Relaxed structures: W3Se2Te4

In W3Se2Te4, every W atom was replaced by Nb or Mo. Each began in the structure of W3Se2Te4, and the atoms and the lattice relaxed within its symmetry.

W3Se2Te4 (P3m1), relaxed in LDA (VASP):
{"group": "P3m1", "cell": {"a": 3.402, "c": 21.07}, "sites": [["Se", "1b", "1/3", "2/3", 0.277], ["Se", "1b", "1/3", "2/3", 0.4307], ["Te", "1a", 0, 0, 0.5812], ["Te", "1a", 0, 0, 0.7561], ["Te", "1b", "1/3", "2/3", 0.0879], ["Te", "1b", "1/3", "2/3", 0.913], ["W", "1a", 0, 0, 0.0006], ["W", "1a", 0, 0, 0.3538], ["W", "1b", "1/3", "2/3", 0.6686]]}

W3Se2Te4 (P3m1), relaxed in optB88-vdW (CP2K):
{"group": "P3m1", "cell": {"a": 3.524, "c": 21.632}, "sites": [["Se", "1b", "1/3", "2/3", 0.2744], ["Se", "1b", "1/3", "2/3", 0.4248], ["Te", "1a", 0, 0, 0.582], ["Te", "1a", 0, 0, 0.753], ["Te", "1b", "1/3", "2/3", 0.0914], ["Te", "1b", "1/3", "2/3", 0.9203], ["W", "1a", 0, 0, 0.0059], ["W", "1a", 0, 0, 0.3496], ["W", "1b", "1/3", "2/3", 0.6674]]}

Nb3Se2Te4 (P3m1), relaxed in r2SCAN+rVV10 (our DFT code):
{"group": "P3m1", "cell": {"a": 3.601, "c": 21.057}, "sites": [["Nb", "1a", 0, 0, 0.0056], ["Nb", "1a", 0, 0, 0.349], ["Nb", "1b", "1/3", "2/3", 0.6679], ["Se", "1b", "1/3", "2/3", 0.2727], ["Se", "1b", "1/3", "2/3", 0.4263], ["Te", "1a", 0, 0, 0.5798], ["Te", "1a", 0, 0, 0.7562], ["Te", "1b", "1/3", "2/3", 0.0939], ["Te", "1b", "1/3", "2/3", 0.9174]]}

Nb3Se2Te4 (P3m1), relaxed in rVV10 (our DFT code):
{"group": "P3m1", "cell": {"a": 3.646, "c": 20.996}, "sites": [["Nb", "1a", 0, 0, 0.0079], ["Nb", "1a", 0, 0, 0.347], ["Nb", "1b", "1/3", "2/3", 0.6677], ["Se", "1b", "1/3", "2/3", 0.2694], ["Se", "1b", "1/3", "2/3", 0.4259], ["Te", "1a", 0, 0, 0.5778], ["Te", "1a", 0, 0, 0.7578], ["Te", "1b", "1/3", "2/3", 0.0977], ["Te", "1b", "1/3", "2/3", 0.9177]]}

Nb3Se2Te4 (P3m1), relaxed in LDA (VASP):
{"group": "P3m1", "cell": {"a": 3.52, "c": 20.255}, "sites": [["Nb", "1a", 0, 0, 0.0063], ["Nb", "1a", 0, 0, 0.3478], ["Nb", "1b", "1/3", "2/3", 0.6685], ["Se", "1b", "1/3", "2/3", 0.269], ["Se", "1b", "1/3", "2/3", 0.4284], ["Te", "1a", 0, 0, 0.5763], ["Te", "1a", 0, 0, 0.7608], ["Te", "1b", "1/3", "2/3", 0.098], ["Te", "1b", "1/3", "2/3", 0.9137]]}

Nb3Se2Te4 (P3m1), relaxed in optB88-vdW (CP2K):
{"group": "P3m1", "cell": {"a": 3.661, "c": 21.224}, "sites": [["Nb", "1a", 0, 0, 0.0086], ["Nb", "1a", 0, 0, 0.3471], ["Nb", "1b", "1/3", "2/3", 0.6669], ["Se", "1b", "1/3", "2/3", 0.2706], ["Se", "1b", "1/3", "2/3", 0.4247], ["Te", "1a", 0, 0, 0.5785], ["Te", "1a", 0, 0, 0.7557], ["Te", "1b", "1/3", "2/3", 0.0969], ["Te", "1b", "1/3", "2/3", 0.9198]]}

Mo3Se2Te4 (P3m1), relaxed in r2SCAN+rVV10 (our DFT code) (doubtful: two programs disagree under rVV10):
{"group": "P3m1", "cell": {"a": 3.457, "c": 21.418}, "sites": [["Mo", "1a", 0, 0, 0.0034], ["Mo", "1a", 0, 0, 0.3514], ["Mo", "1b", "1/3", "2/3", 0.6682], ["Se", "1b", "1/3", "2/3", 0.2762], ["Se", "1b", "1/3", "2/3", 0.4266], ["Te", "1a", 0, 0, 0.5829], ["Te", "1a", 0, 0, 0.7535], ["Te", "1b", "1/3", "2/3", 0.0886], ["Te", "1b", "1/3", "2/3", 0.918]]}

Mo3Se2Te4 (P3m1), relaxed in rVV10 (our DFT code) (doubtful: two programs disagree under rVV10):
{"group": "P3m1", "cell": {"a": 3.512, "c": 21.382}, "sites": [["Mo", "1a", 0, 0, 0.0051], ["Mo", "1a", 0, 0, 0.3499], ["Mo", "1b", "1/3", "2/3", 0.668], ["Se", "1b", "1/3", "2/3", 0.2733], ["Se", "1b", "1/3", "2/3", 0.4265], ["Te", "1a", 0, 0, 0.5811], ["Te", "1a", 0, 0, 0.7548], ["Te", "1b", "1/3", "2/3", 0.0919], ["Te", "1b", "1/3", "2/3", 0.9182]]}

Mo3Se2Te4 (P3m1), relaxed in LDA (VASP):
{"group": "P3m1", "cell": {"a": 3.399, "c": 20.946}, "sites": [["Mo", "1a", 0, 0, 0.001], ["Mo", "1a", 0, 0, 0.3537], ["Mo", "1b", "1/3", "2/3", 0.6682], ["Se", "1b", "1/3", "2/3", 0.2769], ["Se", "1b", "1/3", "2/3", 0.4307], ["Te", "1a", 0, 0, 0.5808], ["Te", "1a", 0, 0, 0.7557], ["Te", "1b", "1/3", "2/3", 0.0883], ["Te", "1b", "1/3", "2/3", 0.9134]]}
